Crystal record: LuHfGe4 (Pm)

This crystal was derived from ScHfGe4 (Amm2) by replacing Sc by Lu.

Structure relaxed by r2SCAN in our DFT code. Relaxed separately: PBEsol (our DFT code) and the machine-learned potential PET-OMAD-S.

Computing times, on virtual CPUs of a shared AMD EPYC server
Method | k-points | One run
r2SCAN (our DFT code) | 10×10×5 | 2.3 min on 1 CPU
PBEsol (our DFT code) | 10×10×5 | 81 s on 1 CPU
r2SCAN+SOC (our DFT code) | 10×10×5 | 2.3 min on 2 CPUs
mBEEF (VASP) | 10×10×5 | not given
SCAN+rVV10 (VASP) | 10×10×5 | not given
HSE06 (our DFT code) | 8×8×4 | 71 s on 4 CPUs
PET-OMAD-S | n/a | under 1 s on 1 CPU
One run is the wall time to compute the 6-atom cell from scratch, at fixed geometry with those k-points, plus any analysis of its bands, orbitals and charges, which differs between methods.

To within 0.02 Å, the relaxed crystal has the higher symmetry Amm2. In a test of crystals so near a higher symmetry, about one in twenty had stopped over 1 meV per atom short of its minimum. The density of states is a broadened average over interpolated bands, and can be 20% or more from the value at the Fermi level itself.

The crystal is monoclinic (Pm). Its primitive cell in JSON:
{"lattice_angstrom": [[3.7759, 0.0, 0.0], [0.0, 3.8495, 0.0001], [0.0, -1.9245, 7.7677]], "species": ["Lu", "Ge", "Ge", "Ge", "Ge", "Hf"], "fractional": [[0.0, 0.0023, 0.0046], [0.0, 0.6476, 0.2955], [0.0, 0.3346, 0.6692], [0.5, 0.4434, 0.8868], [0.5, 0.1508, 0.3014], [0.5, 0.7887, 0.5773]]}

At 0 K, r2SCAN finds no imaginary vibration at the zone centre.

Formation energy (eV/atom): r2SCAN gives −0.552, PBEsol gives −0.613, PET-OMAD-S gives −0.618
Volume per atom (Å³): r2SCAN gives 18.82, PBEsol gives 18.25, PET-OMAD-S gives 18.37
Bulk modulus (GPa): PBEsol gives 101, PET-OMAD-S gives 96
Density of states at E_F (states/eV per atom): r2SCAN gives 0.27, PBEsol gives 0.28
Shear modulus (GPa): PBEsol gives 72, PET-OMAD-S gives 59
Debye temperature from elasticity (K): PBEsol gives 340, PET-OMAD-S gives 308

It has no band gap in r2SCAN, and the states at the Fermi level are mainly Ge p, Hf d and Lu d. It has none in HSE06 either.